Relaxed structures: CdIn2SnO4

In CdIn2SnO4, every Sn atom was replaced by Si, Ge or Hf. Each began in the structure of CdIn2SnO4, and the atoms and the lattice relaxed within its symmetry.

CdIn2SnO4 (P-3m1), unstable to distortion according to a learned potential, relaxed in PBE+D3(BJ):
{"group": "P-3m1", "cell": {"a": 3.28, "c": 14.761}, "sites": [["Cd", "1a", 0, 0, 0], ["In", "2d", "1/3", "2/3", 0.2237], ["O", "2d", "1/3", "2/3", 0.0861], ["O", "2d", "1/3", "2/3", 0.432], ["Sn", "1b", 0, 0, 0.5]]}

CdIn2GeO4 (P-3m1), held on the lattice of CdIn2SnO4, relaxed in PBE+D3(BJ):
{"group": "P-3m1", "cell": {"a": 3.281, "c": 14.763}, "sites": [["Cd", "1a", 0, 0, 0], ["Ge", "1b", 0, 0, 0.5], ["In", "2d", "1/3", "2/3", 0.2252], ["O", "2d", "1/3", "2/3", 0.0869], ["O", "2d", "1/3", "2/3", 0.4408]]}
